Relaxed structures: MgZn3O4

Biaxial strain was applied to MgZn3O4 in the (010) plane. Positive strain is tensile. Indices refer to the conventional cell of the ordered crystal (Amm2). On the tetragonal axes of the simpler crystal in which Mg and Zn aren't told apart, (010) is of the type {110}. The atoms and the rest of the lattice relaxed, so that the only stress is the imposed one.

MgZn3O4 (Amm2), -1.2% biaxial strain in the (010) plane, relaxed in PBEsol (VASP):
{"group": "Amm2", "cell": {"a": 3.224, "b": 7.901, "c": 7.697}, "sites": [["Mg", "2b", 0.5, 0, 0.1804], ["O", "2a", 0, 0, 0.3176], ["O", "2a", 0, 0, 0.6822], ["O", "4e", 0.5, 0.1818, 0.0023], ["Zn", "2b", 0.5, 0, 0.8192], ["Zn", "4d", 0, 0.1806, 0.498]]}

MgZn3O4 (Amm2), -2.4% biaxial strain in the (010) plane, relaxed in PBEsol (VASP):
{"group": "Amm2", "cell": {"a": 3.185, "b": 8.005, "c": 7.604}, "sites": [["Mg", "2b", 0.5, 0, 0.1796], ["O", "2a", 0, 0, 0.319], ["O", "2a", 0, 0, 0.6805], ["O", "4e", 0.5, 0.1811, 0.0024], ["Zn", "2b", 0.5, 0, 0.8201], ["Zn", "4d", 0, 0.1803, 0.498]]}

MgZn3O4 (Amm2), -3.6% biaxial strain in the (010) plane, relaxed in PBEsol (VASP):
{"group": "Amm2", "cell": {"a": 3.146, "b": 8.107, "c": 7.51}, "sites": [["Mg", "2b", 0.5, 0, 0.1787], ["O", "2a", 0, 0, 0.3202], ["O", "2a", 0, 0, 0.6789], ["O", "4e", 0.5, 0.1805, 0.0027], ["Zn", "2b", 0.5, 0, 0.8211], ["Zn", "4d", 0, 0.18, 0.4979]]}

MgZn3O4 (Amm2), -3.6% biaxial strain in the (010) plane, other dimensions held, relaxed in PBEsol (VASP):
{"group": "Amm2", "cell": {"a": 3.146, "b": 7.797, "c": 7.51}, "sites": [["Mg", "2b", 0.5, 0, 0.1801], ["O", "2a", 0, 0, 0.3175], ["O", "2a", 0, 0, 0.6813], ["O", "4e", 0.5, 0.1815, 0.0029], ["Zn", "2b", 0.5, 0, 0.8197], ["Zn", "4d", 0, 0.1809, 0.4978]]}
